Relaxed structures: GdTaO4

In GdTaO4, one Ta atom in 4 was replaced by Li, Ni or Lu. All runs used one cell of 24 atoms, in which the atoms and the lattice relaxed.

Li substituting for Ta in GdTaO4 (C2/c), 1 in 4, spin-polarized, relaxed in PBEsol:
24
Lattice="-0.2089 -5.4888 -3.914 -0.2089 5.4888 -3.914 6.8985 0 -0.0468" pbc="T T T"
O 4.136 -0.385 -7.012
Li 2.221 1.013 -6.867
O 0.307 -0.385 -6.722
O 5.314 3.195 -5.377
O 1.955 -2.338 -5.302
Ta 0.69 -0.987 -4.961
Gd 4.064 -1.422 -4.938
O 2.303 0.215 -4.916
Gd 0.587 4.067 -4.882
O 5.737 0.349 -4.797
O 6.236 -2.294 -4.49
O 2.697 3.151 -4.518
O 3.833 -3.1 -3.371
O 0.319 2.308 -3.337
Gd 5.88 -4.033 -2.976
O 0.68 -0.31 -3.05
Ta 5.88 1.05 -2.976
Gd 2.43 1.427 -2.953
O 4.18 -0.31 -2.856
O 4.542 2.308 -2.569
O 1.027 -3.1 -2.535
O 6.022 0.349 -1.156
O 2.558 0.215 -0.99
Ta 4.171 -0.987 -0.945

Li substituting for Ta in GdTaO4 (C2/c), 1 in 4, spin-polarized, relaxed in r2SCAN:
24
Lattice="-0.2817 -5.623 -3.8773 -0.2817 5.623 -3.8773 7.0629 0 0.0732" pbc="T T T"
O 4.098 -0.408 -6.835
Li 2.156 1.149 -6.758
O 0.213 -0.408 -6.681
O 1.901 -2.367 -5.216
O 5.409 3.318 -5.18
Ta 0.552 -1.118 -4.962
Gd 0.536 4.158 -4.867
Gd 4.056 -1.466 -4.772
O 2.224 0.216 -4.791
O 5.711 0.38 -4.575
O 6.247 -2.305 -4.385
O 2.692 3.256 -4.422
O 3.87 -3.265 -3.287
O 0.285 2.36 -3.293
O 0.767 -0.327 -3.137
Gd 2.437 1.549 -2.881
Gd 5.969 -4.148 -2.844
Ta 5.969 1.178 -2.844
O 4.108 -0.327 -2.624
O 1.005 -3.265 -2.474
O 4.59 2.36 -2.468
O 6.227 0.38 -1.113
O 2.651 0.216 -0.97
Ta 4.323 -1.118 -0.799

Li substituting for Ta in GdTaO4 (C2/c), 1 in 4, spin-polarized, relaxed in HISS:
24
Lattice="-0.2952 -5.6204 -3.8629 -0.2952 5.6204 -3.8629 7.0572 0 0.0974" pbc="T T T"
O 4.059 -0.411 -6.799
Li 2.13 1.155 -6.724
O 0.2 -0.411 -6.648
O 1.875 -2.326 -5.175
O 5.393 3.301 -5.124
Ta 0.497 -1.114 -4.921
O 2.246 0.25 -4.792
Gd 0.506 4.153 -4.843
Gd 4.048 -1.468 -4.741
O 5.721 0.358 -4.546
O 6.219 -2.32 -4.363
O 2.68 3.294 -4.41
O 3.843 -3.283 -3.26
O 0.261 2.337 -3.277
O 0.76 -0.317 -3.144
Gd 2.425 1.602 -2.861
Gd 5.954 -4.177 -2.812
Ta 5.954 1.146 -2.812
O 4.09 -0.317 -2.577
O 1.007 -3.283 -2.462
O 4.589 2.337 -2.444
O 6.187 0.358 -1.078
O 2.604 0.25 -0.93
Ta 4.353 -1.114 -0.8

Ni substituting for Ta in GdTaO4 (C2/c), 1 in 4, spin-polarized, relaxed in PBEsol:
24
Lattice="-0.2727 -5.4581 -3.8873 -0.2727 5.4581 -3.8873 6.8656 0 0.0695" pbc="T T T"
O 3.771 -0.331 -6.844
Ni 2.097 0.904 -6.777
O 0.424 -0.331 -6.71
O 1.847 -2.279 -5.213
O 5.315 3.198 -5.206
O 2.167 0.404 -4.974
Ta 0.523 -1.018 -4.877
Gd 0.568 3.983 -4.896
Gd 3.899 -1.476 -4.771
O 5.648 0.345 -4.667
O 2.62 3.179 -4.454
O 6.019 -2.26 -4.39
O 0.27 2.32 -3.262
O 3.608 -3.281 -3.164
O 0.711 -0.332 -3.042
Gd 5.803 -4.015 -2.855
Ta 5.803 1.068 -2.855
Gd 2.37 1.482 -2.889
O 4.029 -0.332 -2.737
O 1.132 -3.281 -2.615
O 4.47 2.32 -2.517
O 5.958 0.345 -1.043
Ta 4.217 -1.018 -0.902
O 2.573 0.404 -0.805

Ni substituting for Ta in GdTaO4 (C2/c), 1 in 4, spin-polarized, relaxed in r2SCAN:
24
Lattice="-0.2767 -5.4981 -3.8972 -0.2767 5.4981 -3.8972 6.9114 0 0.0736" pbc="T T T"
O 3.816 -0.345 -6.872
Ni 2.108 0.92 -6.792
O 0.399 -0.345 -6.713
O 1.853 -2.278 -5.225
O 5.343 3.232 -5.211
O 2.185 0.413 -5.001
Ta 0.522 -1.033 -4.888
Gd 0.566 4.022 -4.9
Gd 3.926 -1.476 -4.788
O 5.679 0.356 -4.662
O 2.639 3.22 -4.462
O 6.06 -2.266 -4.403
O 0.268 2.322 -3.271
O 3.622 -3.32 -3.16
O 0.721 -0.343 -3.059
Gd 5.84 -4.05 -2.859
Ta 5.84 1.086 -2.859
Gd 2.384 1.492 -2.895
O 4.048 -0.343 -2.731
O 1.147 -3.32 -2.63
O 4.5 2.322 -2.519
O 6.001 0.356 -1.055
Ta 4.247 -1.033 -0.903
O 2.583 0.413 -0.79

Lu substituting for Ta in GdTaO4 (C2/c), 1 in 4, spin-polarized, relaxed in PBEsol:
24
Lattice="-0.1897 -5.4661 -3.8791 -0.1897 5.4661 -3.8791 7.1017 0 -0.0937" pbc="T T T"
O 4.181 -0.334 -7.043
Lu 2.331 1.121 -6.824
O 0.481 -0.334 -6.604
O 2.077 -2.408 -5.153
O 5.552 3.185 -5.232
Gd 4.243 -1.408 -4.924
Ta 0.753 -1.105 -4.862
O 2.46 0.177 -4.897
O 5.884 0.367 -4.786
Gd 0.609 4.058 -4.844
O 6.402 -2.281 -4.629
O 2.775 3.058 -4.615
O 4.1 -2.99 -3.3
O 0.377 2.297 -3.267
O 0.714 -0.318 -3.062
Gd 6.072 -3.987 -2.991
Ta 6.072 1.099 -2.991
Gd 2.521 1.374 -2.944
O 4.327 -0.318 -2.827
O 0.942 -2.99 -2.589
O 4.665 2.297 -2.622
O 6.259 0.367 -1.196
Ta 4.288 -1.105 -1.027
O 2.581 0.177 -0.992

Lu substituting for Ta in GdTaO4 (C2/c), 1 in 4, spin-polarized, relaxed in r2SCAN:
24
Lattice="-0.1787 -5.5399 -3.8823 -0.1787 5.5399 -3.8823 7.1665 0 -0.1172" pbc="T T T"
O 4.244 -0.346 -7.091
Lu 2.375 1.096 -6.838
O 0.506 -0.346 -6.586
O 5.555 3.237 -5.326
O 2.138 -2.427 -5.132
Gd 4.33 -1.396 -4.95
Ta 0.817 -1.129 -4.85
O 2.515 0.182 -4.921
O 5.916 0.391 -4.797
Gd 0.599 4.144 -4.844
O 2.79 3.113 -4.662
O 6.539 -2.303 -4.585
O 4.146 -3.044 -3.316
O 0.368 2.323 -3.289
O 0.755 -0.322 -3.08
Gd 6.137 -4.102 -3.014
Ta 6.137 1.13 -3.014
Gd 2.553 1.398 -2.956
O 4.351 -0.322 -2.831
O 0.961 -3.044 -2.596
O 4.739 2.323 -2.623
O 6.357 0.391 -1.231
Ta 4.29 -1.129 -1.061
O 2.592 0.182 -0.99

Lu substituting for Ta in GdTaO4 (C2/c), 1 in 4, spin-polarized, relaxed in HSE06:
24
Lattice="-0.1984 -5.5616 -3.9057 -0.1984 5.5616 -3.9057 7.153 0 -0.081" pbc="T T T"
O 4.201 -0.334 -7.103
Lu 2.335 1.018 -6.865
O 0.47 -0.334 -6.627
O 5.533 3.266 -5.331
O 2.069 -2.401 -5.157
Gd 4.292 -1.387 -4.982
Ta 0.747 -1.112 -4.863
O 2.464 0.188 -4.916
O 5.91 0.396 -4.802
Gd 0.577 4.175 -4.843
O 2.8 3.161 -4.668
O 6.489 -2.296 -4.576
O 4.094 -3.073 -3.363
O 0.35 2.303 -3.319
O 0.716 -0.348 -3.072
Gd 6.11 -4.103 -3
Ta 6.11 1.114 -3
Gd 2.534 1.413 -2.96
O 4.351 -0.348 -2.847
O 0.973 -3.073 -2.557
O 4.717 2.303 -2.6
O 6.31 0.396 -1.199
Ta 4.32 -1.112 -1.056
O 2.603 0.188 -1.003

Lu substituting for Ta in GdTaO4 (C2/c), 1 in 4, spin-polarized, relaxed in HISS:
24
Lattice="-0.2086 -5.5428 -3.9116 -0.2086 5.5428 -3.9116 7.1169 0 -0.0606" pbc="T T T"
O 4.161 -0.328 -7.091
Lu 2.304 0.977 -6.868
O 0.446 -0.328 -6.645
O 5.511 3.256 -5.318
O 2.016 -2.379 -5.162
Gd 4.247 -1.381 -4.991
Ta 0.699 -1.093 -4.865
O 2.414 0.19 -4.907
O 5.902 0.391 -4.799
Gd 0.569 4.162 -4.833
O 2.8 3.164 -4.662
O 6.422 -2.287 -4.567
O 4.038 -3.071 -3.38
O 0.338 2.29 -3.32
O 0.675 -0.357 -3.062
Gd 6.071 -4.081 -2.987
Ta 6.071 1.096 -2.987
Gd 2.512 1.427 -2.956
O 4.349 -0.357 -2.851
O 4.687 2.29 -2.592
O 0.987 -3.071 -2.532
O 6.24 0.391 -1.174
Ta 4.326 -1.093 -1.048
O 2.611 0.19 -1.006
